Relaxed structures: Hf2WPd

A uniaxial stress strained Hf2WPd along [110]. Positive strain is tensile. The atoms and the rest of the lattice relaxed, so that the only stress is the imposed one.

Hf2WPd (P4/mmm), relaxed in PBEsol (our DFT code):
{"group": "P4/mmm", "cell": {"a": 3.295, "c": 6.542}, "sites": [["Hf", "2g", 0, 0, 0.2431], ["Pd", "1d", 0.5, 0.5, 0.5], ["W", "1c", 0.5, 0.5, 0]]}

Hf2WPd (P4/mmm), relaxed in BEEF-vdW (VASP):
{"group": "P4/mmm", "cell": {"a": 3.335, "c": 6.671}, "sites": [["Hf", "2g", 0, 0, 0.2412], ["Pd", "1d", 0.5, 0.5, 0.5], ["W", "1c", 0.5, 0.5, 0]]}

Hf2WPd (P4/mmm), relaxed in HSE06 (our DFT code):
{"group": "P4/mmm", "cell": {"a": 3.33, "c": 6.588}, "sites": [["Hf", "2g", 0, 0, 0.2426], ["Pd", "1d", 0.5, 0.5, 0.5], ["W", "1c", 0.5, 0.5, 0]]}

Hf2WPd (P4/mmm), relaxed in rev-vdW-DF2 (CP2K):
{"group": "P4/mmm", "cell": {"a": 3.31, "c": 6.609}, "sites": [["Hf", "2g", 0, 0, 0.2425], ["Pd", "1d", 0.5, 0.5, 0.5], ["W", "1c", 0.5, 0.5, 0]]}

Hf2WPd (P4/mmm), +1.5% uniaxial strain along [110], relaxed in r2SCAN (our DFT code):
{"group": "Cmmm", "cell": {"a": 4.668, "b": 4.76, "c": 6.568}, "sites": [["Hf", "4k", 0, 0, 0.2424], ["Pd", "2c", 0, 0.5, 0.5], ["W", "2b", 0, 0.5, 0]]}

Hf2WPd (P4/mmm), +1.5% uniaxial strain along [110], relaxed in PBEsol (our DFT code):
{"group": "Cmmm", "cell": {"a": 4.64, "b": 4.729, "c": 6.508}, "sites": [["Hf", "4k", 0, 0, 0.2431], ["Pd", "2c", 0, 0.5, 0.5], ["W", "2b", 0, 0.5, 0]]}

Hf2WPd (P4/mmm), +1.5% uniaxial strain along [110], relaxed in BEEF-vdW (VASP):
{"group": "Cmmm", "cell": {"a": 4.698, "b": 4.786, "c": 6.635}, "sites": [["Hf", "4k", 0, 0, 0.2412], ["Pd", "2c", 0, 0.5, 0.5], ["W", "2b", 0, 0.5, 0]]}

Hf2WPd (P4/mmm), +1.5% uniaxial strain along [110], relaxed in HSE06 (our DFT code):
{"group": "Cmmm", "cell": {"a": 4.681, "b": 4.78, "c": 6.567}, "sites": [["Hf", "4k", 0, 0, 0.2425], ["Pd", "2c", 0, 0.5, 0.5], ["W", "2b", 0, 0.5, 0]]}

Hf2WPd (P4/mmm), +1.5% uniaxial strain along [110], relaxed in rev-vdW-DF2 (CP2K):
{"group": "Cmmm", "cell": {"a": 4.66, "b": 4.752, "c": 6.576}, "sites": [["Hf", "4k", 0, 0, 0.2425], ["Pd", "2c", 0, 0.5, 0.5], ["W", "2b", 0, 0.5, 0]]}

Hf2WPd (P4/mmm), +3% uniaxial strain along [110], relaxed in r2SCAN (our DFT code):
{"group": "Cmmm", "cell": {"a": 4.646, "b": 4.83, "c": 6.54}, "sites": [["Hf", "4k", 0, 0, 0.2426], ["Pd", "2c", 0, 0.5, 0.5], ["W", "2b", 0, 0.5, 0]]}

Hf2WPd (P4/mmm), +3% uniaxial strain along [110], relaxed in PBEsol (our DFT code):
{"group": "Cmmm", "cell": {"a": 4.62, "b": 4.799, "c": 6.478}, "sites": [["Hf", "4k", 0, 0, 0.2432], ["Pd", "2c", 0, 0.5, 0.5], ["W", "2b", 0, 0.5, 0]]}

Hf2WPd (P4/mmm), +3% uniaxial strain along [110], relaxed in BEEF-vdW (VASP):
{"group": "Cmmm", "cell": {"a": 4.679, "b": 4.857, "c": 6.603}, "sites": [["Hf", "4k", 0, 0, 0.2414], ["Pd", "2c", 0, 0.5, 0.5], ["W", "2b", 0, 0.5, 0]]}

Hf2WPd (P4/mmm), +3% uniaxial strain along [110], relaxed in HSE06 (our DFT code):
{"group": "Cmmm", "cell": {"a": 4.655, "b": 4.851, "c": 6.548}, "sites": [["Hf", "4k", 0, 0, 0.2423], ["Pd", "2c", 0, 0.5, 0.5], ["W", "2b", 0, 0.5, 0]]}

Hf2WPd (P4/mmm), +3% uniaxial strain along [110], relaxed in rev-vdW-DF2 (CP2K):
{"group": "Cmmm", "cell": {"a": 4.639, "b": 4.822, "c": 6.546}, "sites": [["Hf", "4k", 0, 0, 0.2426], ["Pd", "2c", 0, 0.5, 0.5], ["W", "2b", 0, 0.5, 0]]}

Hf2WPd (P4/mmm), +4.5% uniaxial strain along [110], relaxed in r2SCAN (our DFT code):
{"group": "Cmmm", "cell": {"a": 4.625, "b": 4.901, "c": 6.516}, "sites": [["Hf", "4k", 0, 0, 0.2428], ["Pd", "2c", 0, 0.5, 0.5], ["W", "2b", 0, 0.5, 0]]}

Hf2WPd (P4/mmm), +4.5% uniaxial strain along [110], relaxed in PBEsol (our DFT code):
{"group": "Cmmm", "cell": {"a": 4.601, "b": 4.869, "c": 6.449}, "sites": [["Hf", "4k", 0, 0, 0.2434], ["Pd", "2c", 0, 0.5, 0.5], ["W", "2b", 0, 0.5, 0]]}

Hf2WPd (P4/mmm), +4.5% uniaxial strain along [110], relaxed in BEEF-vdW (VASP):
{"group": "Cmmm", "cell": {"a": 4.66, "b": 4.927, "c": 6.573}, "sites": [["Hf", "4k", 0, 0, 0.2415], ["Pd", "2c", 0, 0.5, 0.5], ["W", "2b", 0, 0.5, 0]]}

Hf2WPd (P4/mmm), +4.5% uniaxial strain along [110], relaxed in HSE06 (our DFT code):
{"group": "Cmmm", "cell": {"a": 4.63, "b": 4.922, "c": 6.529}, "sites": [["Hf", "4k", 0, 0, 0.2423], ["Pd", "2c", 0, 0.5, 0.5], ["W", "2b", 0, 0.5, 0]]}

Hf2WPd (P4/mmm), +4.5% uniaxial strain along [110], relaxed in rev-vdW-DF2 (CP2K):
{"group": "Cmmm", "cell": {"a": 4.618, "b": 4.892, "c": 6.519}, "sites": [["Hf", "4k", 0, 0, 0.2428], ["Pd", "2c", 0, 0.5, 0.5], ["W", "2b", 0, 0.5, 0]]}

Hf2WPd (P4/mmm), +4.5% uniaxial strain along [110], other dimensions held, relaxed in r2SCAN (our DFT code):
{"group": "Cmmm", "cell": {"a": 4.69, "b": 4.901, "c": 6.599}, "sites": [["Hf", "4k", 0, 0, 0.2416], ["Pd", "2c", 0, 0.5, 0.5], ["W", "2b", 0, 0.5, 0]]}

Hf2WPd (P4/mmm), +4.5% uniaxial strain along [110], other dimensions held, relaxed in PBEsol (our DFT code):
{"group": "Cmmm", "cell": {"a": 4.659, "b": 4.869, "c": 6.542}, "sites": [["Hf", "4k", 0, 0, 0.2422], ["Pd", "2c", 0, 0.5, 0.5], ["W", "2b", 0, 0.5, 0]]}

Hf2WPd (P4/mmm), +4.5% uniaxial strain along [110], other dimensions held, relaxed in BEEF-vdW (VASP):
{"group": "Cmmm", "cell": {"a": 4.715, "b": 4.927, "c": 6.671}, "sites": [["Hf", "4k", 0, 0, 0.2401], ["Pd", "2c", 0, 0.5, 0.5], ["W", "2b", 0, 0.5, 0]]}

Hf2WPd (P4/mmm), +4.5% uniaxial strain along [110], other dimensions held, relaxed in HSE06 (our DFT code):
{"group": "Cmmm", "cell": {"a": 4.71, "b": 4.922, "c": 6.588}, "sites": [["Hf", "4k", 0, 0, 0.2413], ["Pd", "2c", 0, 0.5, 0.5], ["W", "2b", 0, 0.5, 0]]}

Hf2WPd (P4/mmm), +4.5% uniaxial strain along [110], other dimensions held, relaxed in rev-vdW-DF2 (CP2K):
{"group": "Cmmm", "cell": {"a": 4.681, "b": 4.892, "c": 6.609}, "sites": [["Hf", "4k", 0, 0, 0.2417], ["Pd", "2c", 0, 0.5, 0.5], ["W", "2b", 0, 0.5, 0]]}
